Relaxed structures: InGaO3

One point defect at a time was put into InGaO3: In-on-Ga antisite (6-fold site); In vacancy (4-fold site). The perfect cell has 30 atoms. Its lattice was held, and the atoms relaxed.

A neutral In-on-Ga antisite (6-fold site) in InGaO3 (Cm), 30-atom cell, relaxed in PBEsol (VASP):
30
Lattice="1.1774 -3.23 -5.9092 6.2546 4.845 0.2524 6.2546 -4.845 0.2524" pbc="T T T"
O 3.021 -3.362 -5.191
O 9.258 -4.707 -4.94
O 9.046 -1.621 -4.874
In 6.188 -4.829 -4.756
In 6.447 -1.611 -4.719
In 12.432 -3.252 -4.477
In 2.795 -1.615 -3.981
O 6.957 -6.458 -3.832
O 7.068 -3.295 -3.751
O 7.102 0.065 -3.772
Ga 8.983 -3.227 -3.655
Ga 9.006 -0.002 -3.662
O 4.619 -4.863 -3.373
O 4.83 -1.599 -3.323
O 10.858 -3.226 -3.107
O 2.609 0.069 -2.494
O 8.833 -1.619 -2.283
O 8.888 1.55 -2.237
In 4.799 -3.235 -1.924
In 4.727 0.014 -1.881
In 10.982 -1.626 -1.657
Ga 1.439 -0.023 -1.075
O 6.671 0.011 -0.95
O 6.703 3.214 -0.998
O 6.718 -3.225 -0.881
Ga 7.695 -1.583 -0.834
Ga 7.709 1.606 -0.829
O 4.171 -1.639 -0.651
O 4.267 1.629 -0.56
O 10.483 0.006 -0.4

A neutral In vacancy (4-fold site) in InGaO3 (Cm), 30-atom cell, spin-polarized, relaxed in PBEsol (VASP):
29
Lattice="1.1774 -3.23 -5.9092 6.2546 4.845 0.2524 6.2546 -4.845 0.2524" pbc="T T T"
O 2.676 -3.261 -5.154
O 9.253 -4.803 -4.937
O 9.253 -1.614 -4.846
In 6.23 -4.559 -4.698
In 6.471 1.57 -4.655
Ga 2.777 -1.548 -4.074
O 7.127 -6.292 -3.936
O 7.203 -3.018 -3.75
Ga 9.108 -3.22 -3.684
Ga 8.985 -0.088 -3.604
O 7.06 -0.068 -3.543
O 4.629 -4.82 -3.353
O 4.521 -1.732 -3.386
O 10.991 -3.21 -3.129
O 2.633 0.071 -2.557
O 8.935 -1.608 -2.219
O 8.714 1.469 -2.215
In 4.827 -0.097 -2.054
In 4.61 -3.23 -1.861
In 11.015 -1.634 -1.598
O 6.742 -3.239 -1.178
Ga 1.47 -0.021 -1.126
O 6.723 3.205 -0.997
Ga 7.703 -1.63 -0.851
O 6.625 -0.06 -0.843
O 4.05 1.48 -0.737
Ga 7.591 1.565 -0.724
O 4.198 -1.583 -0.599
O 10.621 -0.013 -0.289
